Relaxed structures: PdSe2

A uniaxial stress strained PdSe2 along [1-100]. Positive strain is tensile. The atoms and the rest of the lattice relaxed, so that the only stress is the imposed one.

PdSe2 (P-3m1), relaxed in r2SCAN (VASP):
{"group": "P-3m1", "cell": {"a": 3.759, "c": 5.029}, "sites": [["Pd", "1b", 0, 0, 0.5], ["Se", "2d", "1/3", "2/3", 0.7578]]}

PdSe2 (started in P-3m1), relaxed in LDA (our DFT code):
{"group": "C2/m", "cell": {"a": 6.45, "b": 3.725, "c": 4.669, "beta": 90.01}, "sites": [["Pd", "2d", 0, 0.5, 0.5], ["Se", "4i", 0.1667, 0, 0.228]]}

PdSe2 (P-3m1), relaxed in LAK (VASP) (doubtful: it relaxed to a cell whose proportions differ from the given one's by over 8%):
{"group": "P-3m1", "cell": {"a": 3.794, "c": 5.596}, "sites": [["Pd", "1b", 0, 0, 0.5], ["Se", "2d", "1/3", "2/3", 0.7358]]}

PdSe2 (started in P-3m1), relaxed in r2SCAN-L (VASP):
{"group": "C2/m", "cell": {"a": 6.537, "b": 3.775, "c": 5.088, "beta": 90.03}, "sites": [["Pd", "2d", 0, 0.5, 0.5], ["Se", "4i", 0.1668, 0, 0.7579]]}

PdSe2 (P-3m1), relaxed in HSE06 (our DFT code):
{"group": "P-3m1", "cell": {"a": 3.742, "c": 5.018}, "sites": [["Pd", "1b", 0, 0, 0.5], ["Se", "2d", "1/3", "2/3", 0.7543]]}

PdSe2 (started in P-3m1), relaxed in HSEsol (our DFT code):
{"group": "C2/m", "cell": {"a": 6.449, "b": 3.723, "c": 4.781, "beta": 90.02}, "sites": [["Pd", "2d", 0, 0.5, 0.5], ["Se", "4i", 0.1666, 0, 0.2355]]}

PdSe2 (started in P-3m1), relaxed in WC (SIESTA):
{"group": "C2/m", "cell": {"a": 6.516, "b": 3.762, "c": 4.843, "beta": 90.01}, "sites": [["Pd", "2c", 0, 0, 0.5], ["Se", "4i", 0.1668, 0.5, 0.7731]]}

PdSe2 (P-3m1), -1% uniaxial strain along [1-100], relaxed in r2SCAN (VASP):
{"group": "C2/m", "cell": {"a": 6.445, "b": 3.771, "c": 5.057, "beta": 90.49}, "sites": [["Pd", "2d", 0, 0.5, 0.5], ["Se", "4i", 0.167, 0, 0.7577]]}

PdSe2 (P-3m1), -1% uniaxial strain along [1-100], relaxed in PBEsol (GPAW):
{"group": "C2/m", "cell": {"a": 6.438, "b": 3.766, "c": 4.735, "beta": 90.15}, "sites": [["Pd", "2d", 0, 0.5, 0.5], ["Se", "4i", 0.1651, 0, 0.7723]]}

PdSe2 (P-3m1), -1% uniaxial strain along [1-100], relaxed in LDA (our DFT code):
{"group": "C2/m", "cell": {"a": 6.387, "b": 3.738, "c": 4.688, "beta": 90.17}, "sites": [["Pd", "2d", 0, 0.5, 0.5], ["Se", "4i", 0.1652, 0, 0.7726]]}

PdSe2 (P-3m1), -1% uniaxial strain along [1-100], relaxed in HSE06 (our DFT code):
{"group": "C2/m", "cell": {"a": 6.416, "b": 3.753, "c": 5.059, "beta": 90.67}, "sites": [["Pd", "2d", 0, 0.5, 0.5], ["Se", "4i", 0.1676, 0, 0.7536]]}

PdSe2 (P-3m1), -1% uniaxial strain along [1-100], relaxed in HSEsol (our DFT code):
{"group": "C2/m", "cell": {"a": 6.384, "b": 3.735, "c": 4.803, "beta": 90.49}, "sites": [["Pd", "2d", 0, 0.5, 0.5], ["Se", "4i", 0.167, 0, 0.7647]]}

PdSe2 (P-3m1), -1% uniaxial strain along [1-100], relaxed in WC (SIESTA):
{"group": "C2/m", "cell": {"a": 6.451, "b": 3.775, "c": 4.863, "beta": 90.32}, "sites": [["Pd", "2d", 0, 0.5, 0.5], ["Se", "4i", 0.1659, 0, 0.7737]]}

PdSe2 (P-3m1), +1% uniaxial strain along [1-100], relaxed in r2SCAN (VASP):
{"group": "C2/m", "cell": {"a": 6.575, "b": 3.747, "c": 5.002, "beta": 90.56}, "sites": [["Pd", "2d", 0, 0.5, 0.5], ["Se", "4i", 0.1659, 0, 0.2423]]}

PdSe2 (P-3m1), +1% uniaxial strain along [1-100], relaxed in PBEsol (GPAW):
{"group": "C2/m", "cell": {"a": 6.568, "b": 3.74, "c": 4.696, "beta": 90.02}, "sites": [["Pd", "2d", 0, 0.5, 0.5], ["Se", "4i", 0.169, 0, 0.2288]]}

PdSe2 (P-3m1), +1% uniaxial strain along [1-100], relaxed in LDA (our DFT code):
{"group": "C2/m", "cell": {"a": 6.516, "b": 3.711, "c": 4.65, "beta": 90.08}, "sites": [["Pd", "2d", 0, 0.5, 0.5], ["Se", "4i", 0.1686, 0, 0.2285]]}

PdSe2 (P-3m1), +1% uniaxial strain along [1-100], relaxed in HSE06 (our DFT code):
{"group": "C2/m", "cell": {"a": 6.545, "b": 3.729, "c": 4.977, "beta": 90.79}, "sites": [["Pd", "2d", 0, 0.5, 0.5], ["Se", "4i", 0.165, 0, 0.2448]]}

PdSe2 (P-3m1), +1% uniaxial strain along [1-100], relaxed in HSEsol (our DFT code):
{"group": "C2/m", "cell": {"a": 6.512, "b": 3.71, "c": 4.761, "beta": 90.52}, "sites": [["Pd", "2d", 0, 0.5, 0.5], ["Se", "4i", 0.1661, 0, 0.2359]]}

PdSe2 (P-3m1), +1% uniaxial strain along [1-100], relaxed in WC (SIESTA):
{"group": "C2/m", "cell": {"a": 6.582, "b": 3.75, "c": 4.821, "beta": 90.26}, "sites": [["Pd", "2d", 0, 0.5, 0.5], ["Se", "4i", 0.1677, 0, 0.2272]]}

PdSe2 (P-3m1), +2% uniaxial strain along [1-100], relaxed in r2SCAN (VASP):
{"group": "C2/m", "cell": {"a": 6.641, "b": 3.735, "c": 4.979, "beta": 91.16}, "sites": [["Pd", "2d", 0, 0.5, 0.5], ["Se", "4i", 0.1649, 0, 0.2424]]}

PdSe2 (P-3m1), +2% uniaxial strain along [1-100], relaxed in PBEsol (GPAW):
{"group": "C2/m", "cell": {"a": 6.633, "b": 3.724, "c": 4.678, "beta": 90.08}, "sites": [["Pd", "2d", 0, 0.5, 0.5], ["Se", "4i", 0.1709, 0, 0.2288]]}

PdSe2 (P-3m1), +2% uniaxial strain along [1-100], relaxed in LDA (our DFT code):
{"group": "P-1", "cell": {"a": 3.697, "b": 3.774, "c": 4.631, "alpha": 89.9, "beta": 89.98, "gamma": 60.68}, "sites": [["Pd", "1f", 0.5, 0, 0.5], ["Se", "2i", 0.1708, 0.6587, 0.2287]]}

PdSe2 (P-3m1), +2% uniaxial strain along [1-100], relaxed in LAK (VASP) (doubtful: it relaxed to a cell whose proportions differ from the given one's by over 8%):
{"group": "C2/m", "cell": {"a": 6.704, "b": 3.777, "c": 5.49, "beta": 91.14}, "sites": [["Pd", "2d", 0, 0.5, 0.5], ["Se", "4i", 0.1651, 0, 0.2623]]}

PdSe2 (P-3m1), +2% uniaxial strain along [1-100], relaxed in r2SCAN-L (VASP):
{"group": "C2/m", "cell": {"a": 6.669, "b": 3.751, "c": 5.035, "beta": 91.08}, "sites": [["Pd", "2d", 0, 0.5, 0.5], ["Se", "4i", 0.1653, 0, 0.2422]]}

PdSe2 (P-3m1), +2% uniaxial strain along [1-100], relaxed in HSE06 (our DFT code):
{"group": "P-1", "cell": {"a": 3.716, "b": 3.792, "c": 4.947, "alpha": 88.56, "beta": 89.96, "gamma": 60.66}, "sites": [["Pd", "1f", 0.5, 0, 0.5], ["Se", "2i", 0.1636, 0.6737, 0.2444]]}

PdSe2 (P-3m1), +2% uniaxial strain along [1-100], relaxed in HSEsol (our DFT code):
{"group": "P-1", "cell": {"a": 3.698, "b": 3.773, "c": 4.742, "alpha": 89.04, "beta": 89.99, "gamma": 60.65}, "sites": [["Pd", "1f", 0.5, 0, 0.5], ["Se", "2i", 0.1653, 0.6696, 0.2362]]}

PdSe2 (P-3m1), +2% uniaxial strain along [1-100], relaxed in WC (SIESTA):
{"group": "P-1", "cell": {"a": 3.738, "b": 3.812, "c": 4.8, "alpha": 89.58, "beta": 89.98, "gamma": 60.65}, "sites": [["Pd", "1f", 0.5, 0, 0.5], ["Se", "2i", 0.169, 0.6624, 0.2276]]}

PdSe2 (P-3m1), +2% uniaxial strain along [1-100], other dimensions held, relaxed in r2SCAN (VASP):
{"group": "P-1", "cell": {"a": 3.759, "b": 3.815, "c": 5.03, "alpha": 89.99, "beta": 89.99, "gamma": 60.49}, "sites": [["Pd", "1f", 0.5, 0, 0.5], ["Se", "2i", 0.1685, 0.663, 0.2457]]}

PdSe2 (P-3m1), +2% uniaxial strain along [1-100], other dimensions held, relaxed in PBEsol (GPAW):
{"group": "P-1", "cell": {"a": 3.755, "b": 3.811, "c": 4.715, "alpha": 90.0, "beta": 90.02, "gamma": 119.51}, "sites": [["Pd", "1f", 0.5, 0, 0.5], ["Se", "2i", 0.1695, 0.3394, 0.2319]]}

PdSe2 (P-3m1), +2% uniaxial strain along [1-100], other dimensions held, relaxed in LDA (our DFT code):
{"group": "C2/m", "cell": {"a": 6.581, "b": 3.725, "c": 4.669, "beta": 90.0}, "sites": [["Pd", "2d", 0, 0.5, 0.5], ["Se", "4i", 0.1697, 0, 0.2314]]}

PdSe2 (P-3m1), +2% uniaxial strain along [1-100], other dimensions held, relaxed in HSE06 (our DFT code):
{"group": "C2/m", "cell": {"a": 6.61, "b": 3.741, "c": 5.019, "beta": 90.0}, "sites": [["Pd", "2d", 0, 0.5, 0.5], ["Se", "4i", 0.1687, 0, 0.2492]]}

PdSe2 (P-3m1), +2% uniaxial strain along [1-100], other dimensions held, relaxed in HSEsol (our DFT code):
{"group": "C2/m", "cell": {"a": 6.577, "b": 3.723, "c": 4.782, "beta": 90.0}, "sites": [["Pd", "2d", 0, 0.5, 0.5], ["Se", "4i", 0.1688, 0, 0.239]]}

PdSe2 (P-3m1), +2% uniaxial strain along [1-100], other dimensions held, relaxed in WC (SIESTA):
{"group": "C2/m", "cell": {"a": 6.647, "b": 3.762, "c": 4.843, "beta": 90.0}, "sites": [["Pd", "2d", 0, 0.5, 0.5], ["Se", "4i", 0.1697, 0, 0.2301]]}
